Relaxed structures: CuCrO2

In CuCrO2, one Cr atom in 8 was replaced by Sc, Co or Pb. All runs used one cell of 32 atoms, in which the atoms and the lattice relaxed.

Sc substituting for Cr in CuCrO2 (C2/m), 1 in 8, spin-polarized, relaxed in PBEsol (VASP):
{"group": "C2/m", "cell": {"a": 10.061, "b": 11.922, "c": 6.678, "beta": 120.75}, "sites": [["Cr", "2d", 0, 0.5, 0.5], ["Cr", "4h", 0, 0.251, 0.5], ["Cr", "8j", 0.2438, 0.3739, 0.5004], ["Cu", "2a", 0, 0, 0], ["Cu", "2b", 0, 0.5, 0], ["Cu", "4g", 0, 0.249, 0], ["Cu", "8j", 0.2437, 0.3705, 0.0005], ["O", "4i", 0.1057, 0.5, 0.3198], ["O", "4i", 0.1183, 0, 0.3193], ["O", "8j", 0.1076, 0.2479, 0.3207], ["O", "8j", 0.139, 0.3753, 0.6811], ["O", "8j", 0.1502, 0.1317, 0.6806], ["Sc", "2c", 0, 0, 0.5]]}

Co substituting for Cr in CuCrO2 (C2/m), 1 in 8, spin-polarized, relaxed in PBEsol (VASP):
{"group": "C2/m", "cell": {"a": 9.868, "b": 11.742, "c": 6.651, "beta": 120.35}, "sites": [["Co", "2c", 0, 0, 0.5], ["Cr", "2d", 0, 0.5, 0.5], ["Cr", "4h", 0, 0.247, 0.5], ["Cr", "8j", 0.2496, 0.1248, 0.4995], ["Cu", "2a", 0, 0, 0], ["Cu", "2b", 0, 0.5, 0], ["Cu", "4g", 0, 0.2499, 0], ["Cu", "8j", 0.2485, 0.1213, 0.9983], ["O", "4i", 0.1049, 0, 0.3232], ["O", "4i", 0.1078, 0.5, 0.3197], ["O", "8j", 0.1079, 0.2499, 0.3191], ["O", "8j", 0.1404, 0.1208, 0.6781], ["O", "8j", 0.1419, 0.374, 0.6811]]}

Pb substituting for Cr in CuCrO2 (C2/m), 1 in 8, spin-polarized, relaxed in PBEsol (VASP):
{"group": "C2/m", "cell": {"a": 10.456, "b": 12.079, "c": 6.682, "beta": 121.44}, "sites": [["Cr", "2d", 0, 0.5, 0.5], ["Cr", "4h", 0, 0.253, 0.5], ["Cr", "8j", 0.2389, 0.3726, 0.4997], ["Cu", "2a", 0, 0, 0], ["Cu", "2b", 0, 0.5, 0], ["Cu", "4g", 0, 0.2489, 0], ["Cu", "8j", 0.2316, 0.3632, 0.996], ["O", "4i", 0.1036, 0.5, 0.3216], ["O", "4i", 0.1396, 0, 0.3158], ["O", "8j", 0.1061, 0.2461, 0.3231], ["O", "8j", 0.1353, 0.3755, 0.6771], ["O", "8j", 0.1679, 0.1453, 0.6863], ["Pb", "2c", 0, 0, 0.5]]}
